Computed properties of K2Cd2F2BrCl3 (Pm)

This crystal was modelled from KCdFCl2 (P21/m) by replacing 25% of the Cl by Br in an ordered pattern.

Method
HSE06: hybrid DFT (VASP), gave the structure
r2SCAN: meta-GGA DFT (VASP), relaxed for itself
SevenNet-0+D3(BJ): machine-learned potential, relaxed for itself
PBEsol: plane-wave DFT (GPAW), relaxed for itself

Computing times, on virtual CPUs of a shared Intel Xeon server
Method | k-points | One run
HSE06 (VASP) | 2×4×2 | not given
PBEsol (GPAW) | 4×7×3 | 5.8 min on 2 CPUs
r2SCAN (VASP) | 4×7×3 | not given
SevenNet-0+D3(BJ) | n/a | under 1 s on 1 CPU
One run is the wall time to compute the 10-atom cell from scratch, at fixed geometry with those k-points, plus any analysis of its bands, orbitals and charges, which differs between methods. Semilocal runs correct the energies, forces and stresses of HSE06 (VASP) for a coarse k-mesh, and a single run's time leaves them out.

The formation energy's elemental references include the Br2 molecule. The HSE06 k-mesh is coarse, which can put its gap about 0.05 eV off.

Structure
The crystal is monoclinic (Pm). Its primitive cell in fractional coordinates:
a, b, c = 7.515, 4.045, 10.097 Å; α, β, γ = 90°, 114.6°, 90°
F 0.0899 0.75 0.649
F 0.9099 0.25 0.352
Br 0.5178 0.75 0.3268
Cl 0.476 0.25 0.6775
Cl 0.7216 0.75 0.0442
Cl 0.2837 0.25 0.95
K 0.1328 0.75 0.4029
K 0.8632 0.25 0.604
Cd 0.3889 0.75 0.8142
Cd 0.6161 0.25 0.1794

K has 3 F at 2.54 to 2.71 Å.

Properties
Property | HSE06 | r2SCAN | SevenNet-0+D3(BJ) | PBEsol
Band gap (eV) | 4.82 | 4.17 | n/a | 3.53
Formation energy (eV/atom) | −1.868 | −2.003 | −1.863 | −1.786
Volume per atom (Å³) | 27.90 | 27.09 | 26.80 | 26.52
Bulk modulus (GPa) | n/a | n/a | 18 | n/a
Harmonic-mean electron mass (m_e) | n/a | 0.495 | n/a | 0.466

In HSE06 the gap is nearly direct; the valence edge is mainly Br p.

Stability
At 0 K, SevenNet-0+D3(BJ) finds no imaginary vibration in a supercell of 80 atoms.